Relaxed structures: Sr2Ag3In6

One point defect at a time was put into Sr2Ag3In6: Sr vacancy; In vacancy (10-fold site); H interstitial. The perfect cell has 33 atoms. Its lattice was held, and the atoms relaxed.

Sr2Ag3In6 (P31m), relaxed in r2SCAN:
{"group": "P31m", "cell": {"a": 8.51, "c": 4.621}, "sites": [["Ag", "3c", 0, 0.6261, 0.4999], ["In", "3c", 0, 0.3033, 0.5002], ["In", "3c", 0, 0.7998, 0], ["Sr", "2b", "1/3", "2/3", 0.9998]]}

Sr2Ag3In6 (P31m), relaxed in PBEsol:
{"group": "P31m", "cell": {"a": 8.425, "c": 4.583}, "sites": [["Ag", "3c", 0, 0.625, 0.4999], ["In", "3c", 0, 0.3023, 0.5002], ["In", "3c", 0, 0.7989, 0], ["Sr", "2b", "1/3", "2/3", 0.9998]]}

A neutral Sr vacancy in Sr2Ag3In6 (P31m), 33-atom cell, relaxed in r2SCAN:
{"group": "R3", "cell": {"a": 14.74, "c": 13.863}, "sites": [["Ag", "9b", 0.2045, 0.4542, 0.8283], ["Ag", "9b", 0.2074, 0.4566, 0.1697], ["Ag", "9b", 0.2082, 0.4579, 0.501], ["In", "9b", 0.1002, 0.8693, 0.1661], ["In", "9b", 0.1003, 0.5651, 0.5012], ["In", "9b", 0.1011, 0.8692, 0.5005], ["In", "9b", 0.1281, 0.7235, 0.6656], ["In", "9b", 0.1319, 0.7316, 0.3352], ["In", "9b", 0.1443, 0.7263, 0.9987], ["Sr", "3a", 0, 0, 0.0014], ["Sr", "3a", 0, 0, 0.6662], ["Sr", "9b", 0.0003, 0.3341, 0.6668]]}

A neutral Sr vacancy in Sr2Ag3In6 (P31m), 33-atom cell, relaxed in PBEsol:
{"group": "R3", "cell": {"a": 14.592, "c": 13.748}, "sites": [["Ag", "9b", 0.2044, 0.4548, 0.4943], ["Ag", "9b", 0.2065, 0.4567, 0.8369], ["Ag", "9b", 0.2076, 0.4581, 0.1678], ["In", "9b", 0.0998, 0.5655, 0.1675], ["In", "9b", 0.1002, 0.8687, 0.8317], ["In", "9b", 0.1004, 0.8684, 0.1683], ["In", "9b", 0.1278, 0.7231, 0.332], ["In", "9b", 0.1324, 0.7327, 0.0022], ["In", "9b", 0.1461, 0.7264, 0.6654], ["Sr", "3a", 0, 0, 0.3336], ["Sr", "3a", 0, 0, 0.6672], ["Sr", "9b", 0.0003, 0.3343, 0.3334]]}

A neutral In vacancy (10-fold site) in Sr2Ag3In6 (P31m), 33-atom cell, relaxed in r2SCAN:
32
Lattice="4.2551 -7.3701 -4.621 -8.5102 0 -4.621 4.2551 7.3701 -4.621" pbc="T T T"
Ag -1.583 -2.71 -11.644
Ag 3.109 0 -11.642
Ag -1.583 2.71 -11.644
Sr -0.103 -4.944 -9.225
In -0.899 -1.482 -9.241
In 1.662 0 -9.235
In -0.899 1.482 -9.241
Sr -0.103 4.944 -9.225
In 5.958 0 -6.975
In -2.959 -5.152 -6.896
Ag 2.653 -4.642 -6.866
Ag -1.622 -2.748 -6.917
In 1.273 -2.255 -6.925
Ag 3.178 0 -6.942
In 1.273 2.255 -6.925
Ag -1.622 2.748 -6.917
Ag 2.653 4.642 -6.866
In -2.959 5.152 -6.896
Ag -5.447 0 -6.799
In -2.662 0 -6.845
In 3.747 -5.955 -4.645
Sr 0.021 -4.937 -4.648
Sr 4.247 -2.476 -4.615
In -0.874 -1.49 -4.605
In 1.697 0 -4.617
In -0.874 1.49 -4.605
Sr 4.247 2.476 -4.615
Sr 0.021 4.937 -4.648
In 3.747 5.955 -4.645
In 1.298 -2.266 -2.358
In 1.298 2.266 -2.358
In -2.588 0 -2.34

A neutral In vacancy (10-fold site) in Sr2Ag3In6 (P31m), 33-atom cell, relaxed in PBEsol:
32
Lattice="4.2123 -7.2958 -4.5825 -8.4245 0 -4.5825 4.2123 7.2958 -4.5825" pbc="T T T"
Ag 3.076 0 -11.576
Ag -1.568 -2.69 -11.549
Ag -1.568 2.69 -11.549
In -0.891 -1.471 -9.168
In 1.663 0 -9.17
In -0.891 1.471 -9.168
Sr -0.096 -4.891 -9.145
Sr -0.096 4.891 -9.145
Ag -1.611 -2.722 -6.86
In 1.255 -2.222 -6.869
Ag 3.152 0 -6.882
In 5.905 0 -6.937
In 1.255 2.222 -6.869
Ag -1.611 2.722 -6.86
In -2.929 -5.105 -6.843
Ag 2.622 -4.586 -6.807
In -2.64 0 -6.795
Ag 2.622 4.586 -6.807
In -2.929 5.105 -6.843
Ag -5.402 0 -6.7
In 3.71 -5.889 -4.608
Sr 0.02 -4.883 -4.611
Sr 4.205 -2.446 -4.578
In -0.868 -1.477 -4.563
In 1.696 0 -4.564
In -0.868 1.477 -4.563
Sr 4.205 2.446 -4.578
Sr 0.02 4.883 -4.611
In 3.71 5.889 -4.608
In 1.284 -2.239 -2.335
In -2.564 0 -2.299
In 1.284 2.239 -2.335

A neutral H interstitial in Sr2Ag3In6 (P31m), 33-atom cell, relaxed in r2SCAN:
34
Lattice="4.2551 -7.3701 -4.621 -8.5102 0 -4.621 4.2551 7.3701 -4.621" pbc="T T T"
Ag 3.261 0.05 -11.565
Ag -1.546 -2.745 -11.541
Ag -1.547 2.754 -11.543
In 1.771 -0.043 -9.282
Sr -4.209 -2.45 -9.236
In -0.816 -1.453 -9.235
In -0.771 1.49 -9.239
Sr -4.199 2.447 -9.232
In -2.915 -5.129 -6.924
Ag 2.745 -4.551 -6.931
Ag -1.56 -2.756 -6.931
In 1.329 -2.206 -6.931
Ag -5.291 -0.011 -6.91
In -2.553 -0.009 -6.925
Ag 3.248 -0.008 -6.932
In 5.989 0.018 -6.933
In 1.321 2.126 -6.937
Ag -1.619 2.72 -6.938
H 1.003 4.243 -6.95
Ag 2.732 4.689 -6.936
In -2.916 5.137 -6.949
In -0.829 -1.415 -4.656
In 3.478 -5.861 -4.621
Sr 0.071 -4.891 -4.633
Sr -4.22 -2.44 -4.606
In -6.764 -0.001 -4.604
In 1.757 -0.045 -4.588
In -0.761 1.529 -4.623
Sr -4.213 2.479 -4.62
Sr 0.058 4.945 -4.648
In 3.447 5.925 -4.589
In 1.302 -2.265 -2.3
In -2.501 0.091 -2.313
In 1.357 2.243 -2.315

A neutral H interstitial in Sr2Ag3In6 (P31m), 33-atom cell, relaxed in PBEsol:
34
Lattice="4.2123 -7.2958 -4.5825 -8.4245 0 -4.5825 4.2123 7.2958 -4.5825" pbc="T T T"
Ag 3.23 0.048 -11.469
Ag -1.529 -2.727 -11.446
Ag -1.536 2.735 -11.447
Sr -4.165 -2.428 -9.157
In -0.808 -1.449 -9.158
In 1.761 -0.039 -9.196
In -0.768 1.479 -9.162
Sr -4.154 2.422 -9.155
In -2.892 -5.085 -6.868
Ag 2.716 -4.504 -6.875
Ag -1.545 -2.737 -6.873
In 1.31 -2.185 -6.87
Ag -5.226 -0.012 -6.855
In -2.513 -0.003 -6.87
Ag 3.226 -0.017 -6.872
In 5.939 0.016 -6.874
In 1.321 2.11 -6.879
Ag -1.582 2.711 -6.881
H 0.949 4.259 -6.89
Ag 2.684 4.623 -6.879
In -2.884 5.094 -6.89
In 3.435 -5.8 -4.582
Sr 0.068 -4.844 -4.592
Sr -4.18 -2.415 -4.584
In -0.822 -1.414 -4.612
In -6.69 0 -4.571
In 1.748 -0.043 -4.555
In -0.756 1.514 -4.586
Sr -4.166 2.449 -4.582
Sr 0.056 4.892 -4.594
In 3.409 5.854 -4.557
In 1.281 -2.234 -2.283
In -2.476 0.081 -2.294
In 1.342 2.21 -2.294
